Computed properties of CaRu2HfO6 (R32)

CaRu2HfO6 was derived from SrAl2HfO6 (R32; itself made from LaAlO3 by substitution) by replacing Sr by Ca, then replacing Al by Ru.

Method
The geometry is from PBE (VASP, 520 eV cutoff) under symmetry constraints. Single-point runs followed with SCAN (VASP). Values from the machine-learned potential SevenNet-l3i5 follow a separate relaxation.

Computing times, on virtual CPUs of a shared server
Method | k-points | One run
PBE (VASP) | 7×7×7 | 3.3 min on 2 CPUs
SCAN (VASP) | 7×7×7 | 9.9 min on 2 CPUs
SevenNet-l3i5 | n/a | under 1 s on 1 CPU
One run is the wall time to compute the 10-atom cell from scratch, at fixed geometry with those k-points, plus any analysis of its bands, orbitals and charges, which differs between methods.

A machine-learned potential finds that this structure, once disturbed, distorts and gains at least 96 meV per atom. The density of states is a broadened average over interpolated bands, and can be 20% or more from the value at the Fermi level itself. PBE often misses the gap of magnetic compounds like this one. Bulk CaRu2HfO6 was computed with parallel spins. At its relaxed geometry under PBE, the lower of two antiparallel starts ends about 15 meV per magnetic atom higher, and no other order was tried.

Structure
The crystal is trigonal (R32). Its primitive cell in fractional coordinates:
a, b, c = 5.204, 5.204, 5.204 Å; α, β, γ = 65.92°, 65.92°, 65.92°
O 0.6389 0 0.3611
O 0 0.3611 0.6389
O 0.3611 0.6389 0
O 0.8905 0.5 0.1095
O 0.1095 0.8905 0.5
O 0.5 0.1095 0.8905
Ru 0.7531 0.7531 0.7531
Ru 0.2469 0.2469 0.2469
Ca 0.5 0.5 0.5
Hf 0 0 0

Properties
Formation energy (eV/atom): PBE gives −1.874, SevenNet-l3i5 gives −1.848
Spin moment per atom (μB): PBE gives 0.20, SCAN gives 0.00
Volume per atom (Å³): PBE gives 11.24, SevenNet-l3i5 gives 11.41
Density of states at E_F (states/eV per atom): PBE gives 0.50, SCAN gives 0.84

It has no band gap in PBE, and the states at the Fermi level are mainly Ru d.

Stability
At 0 K, SevenNet-l3i5 finds it unstable, with imaginary vibration at the zone centre (down to 229i cm⁻¹).